CaSiP2O8 (C2/c)

CaSiP2O8 was built from CaGeP2O8 (C2/c) by replacing Ge by Si.

Method
We optimised the atoms and lattice with plane-wave PBEsol in VASP, keeping the symmetry. We then ran the hybrid HSE06 (VASP) and r2SCAN (VASP) on the result. For comparison we relaxed it with the machine-learned potential MACE-MPA-0+D3(BJ).

Computing times, on virtual CPUs of a shared Intel Xeon server
Method | k-points | One run
PBEsol (VASP) | 4×4×3 | 3.9 min on 2 CPUs
r2SCAN (VASP) | 4×4×3 | 8.2 min on 2 CPUs
HSE06 (VASP) | 3×3×2 | 15 min on 16 CPUs
MACE-MPA-0+D3(BJ) | n/a | under 1 s on 1 CPU
One run is the wall time to compute the 24-atom cell from scratch, at fixed geometry with those k-points, plus any analysis of its bands, orbitals and charges, which differs between methods.

The formation energy's elemental references include orthorhombic P. Optical values are for the mean permittivity over polarisations, from direct transitions, broadened by 0.1 eV or more, and lack excitons, local fields and phonons. They have a k-mesh of their own (6×6×4), which can leave them a few per cent off. For HSE06 they come from the transitions of PBEsol, all moved by the difference between the direct gaps, which can jump by a few tenths of an eV where that gap changes its k-point or its bands. The onset of absorption is not the band gap. In tests on known crystals, it was typically 23% too low in PBEsol and 8% too low in r2SCAN, but 9% too high with the hybrid HSE06. In tests on transparent crystals, the index at 589 nm was typically 11% too high in PBEsol and 6% too high in r2SCAN, and 3 or 4% off with the hybrid HSE06.

Structure
Monoclinic, C2/c (No. 15), with a = 15.527 Å, b = 4.976 Å, c = 7.709 Å, β = 117.1°
O 8f (0.0432, 0.278, 0.096), 8f (0.3522, 0.464, 0.139), 8f (0.3333, 0.030, 0.593), 8f (0.2251, 0.229, 0.195)
P 8f (0.1447, 0.236, 0.256)
Ca 4e (0, 0.671, 1/4)
Si 4c (1/4, 1/4, 0)

Ca has 8 O at 2.45 to 2.53 Å; Si has 6 O at 1.72 to 1.81 Å; P has 4 O at 1.51 to 1.57 Å.

Properties
Property | PBEsol | HSE06 | MACE-MPA-0+D3(BJ) | r2SCAN
Band gap (eV) | 5.69 | 7.69 | n/a | 6.51
Formation energy (eV/atom) | −2.696 | n/a | −2.808 | n/a
Volume per atom (Å³) | 11.05 | n/a | 11.10 | n/a
Onset of strong absorption (10 per μm), in eV | 7.17 | 9.14 | n/a | 8.00
Reflectance at 589 nm (%) | 7.6 | 6.2 | n/a | 6.4
Refractive index at 589 nm | 1.76 | 1.67 | n/a | 1.68

In PBEsol the gap is indirect; the valence edge is mainly O p.

Stability
At 0 K, MACE-MPA-0+D3(BJ) finds no imaginary vibration at the zone centre.